Computed properties of Ni2Fe3Co2 (Imm2)

This crystal was built from Mn2Fe3Co2 (Cm; itself made from Fe by substitution) by replacing Mn by Ni.

How was it computed?
PBEsol: plane-wave DFT, gave the structure
HSE06: hybrid DFT, at the PBEsol geometry
MACE-MPA-0: machine-learned potential, relaxed for itself

Computing times, on virtual CPUs of a shared AMD EPYC server
Method | k-points | One run
PBEsol | 15×9×9 | 4.5 min on 2 CPUs
r2SCAN | 15×9×9 | 89 s on 6 CPUs
HSE06 | 12×7×7 | 6 min on 16 CPUs
MACE-MPA-0 | n/a | under 1 s on 1 CPU
One run is the wall time to compute the 7-atom cell from scratch, at fixed geometry with those k-points, plus any analysis of its bands, orbitals and charges, which differs between methods.

The cell's proportions changed by 45% as it relaxed. HSE06 tends to make a metal's bands too wide and its moments too large, so a GGA is often nearer to measurement. The density of states is a broadened average over interpolated bands, and can be 20% or more from the value at the Fermi level itself. Bulk Ni2Fe3Co2 was computed with parallel spins. At its relaxed geometry under PBEsol, the lower of two antiparallel starts ends within 15 meV per magnetic atom, so the true order is left open.

What does the calculation predict?
Property | PBEsol | HSE06 | MACE-MPA-0
Formation energy (eV/atom) | 0.014 | n/a | 0.020
Spin moment per atom (μB) | 1.73 | 2.02 | n/a
Volume per atom (Å³) | 10.79 | n/a | 11.43
Bulk modulus (GPa) | n/a | n/a | 166
Density of states at E_F (states/eV per atom) | 0.83 | 0.35 | n/a

It has no band gap in PBEsol, and the states at the Fermi level are mainly Fe d, Co d and Ni d. It has none in HSE06 either.

What is known of its stability?
At 0 K, MACE-MPA-0 finds no imaginary vibration in a supercell of 56 atoms.

Where are the atoms?
The crystal is orthorhombic, Imm2 (No. 44), with a = 2.484 Å, b = 3.446 Å, c = 17.641 Å. Its sites are Ni 2b (0, 1/2, 0.1444), 2b (0, 1/2, 0.4274); Fe 2b (1/2, 0, 0.4992), 2b (1/2, 0, 0.0745), 2b (1/2, 0, 0.3545); Co 2b (0, 1/2, 0.2832), 2b (1/2, 0, 0.2167).